Crystal record: Co5Pd (Amm2)

The starting structure is that of Co (P6_3/mmc), with 1/6 of the Co replaced by Pd in one ordered arrangement.

Method
PBEsol: plane-wave DFT (VASP), gave the structure
PET-OMat-S: machine-learned potential, relaxed for itself
SCAN: meta-GGA DFT (VASP), at the PBEsol geometry

Computing times, on virtual CPUs of a shared Intel Xeon server
Method | k-points | One run
PBEsol (VASP) | 12×12×4 | 3.3 min on 16 CPUs
SCAN (VASP) | 12×12×4 | 16 min on 16 CPUs
PET-OMat-S | n/a | under 1 s on 1 CPU
One run is the wall time to compute the 12-atom cell from scratch, at fixed geometry with those k-points, plus any analysis of its bands, orbitals and charges, which differs between methods.

The density of states is a broadened average over interpolated bands, and can be 20% or more from the value at the Fermi level itself. The spins were started parallel, and another order may lie lower.

Structure
The crystal is orthorhombic (Amm2). Its primitive cell in extended XYZ format, in Å:
12
Lattice="0 -2.5405 0 0 1.2703 6.497 -8.115 0 0" pbc="T T T"
Co 0 0 5.821
Co -6.115 -1.27 0.765
Co -2 -1.27 0.765
Co 0 0 1.36
Co -6.009 0 2.878
Co -4.058 0 1.494
Co -2.106 0 2.878
Co -6.141 -1.27 5.078
Co -4.058 -1.27 3.543
Co -1.974 -1.27 5.078
Pd -4.058 0 5.766
Pd 0 -1.27 3.556

Properties
Property | PBEsol | PET-OMat-S | SCAN
Formation energy (eV/atom) | 0.055 | 0.043 | n/a
Spin moment per atom (μB) | 1.45 | n/a | 1.56
Volume per atom (Å³) | 11.16 | 11.68 | n/a
Bulk modulus (GPa) | n/a | 174 | n/a
Density of states within 0.4 eV of E_F (states/eV per atom) | 0.95 | n/a | 0.81

It has no band gap in PBEsol, and the states at the Fermi level are mainly Co d. The force field MEAM disagrees on the bulk modulus, giving 237 GPa.

Stability
At 0 K, PET-OMat-S finds no imaginary vibration in a supercell of 48 atoms. In PBEsol it is unstable against its elements.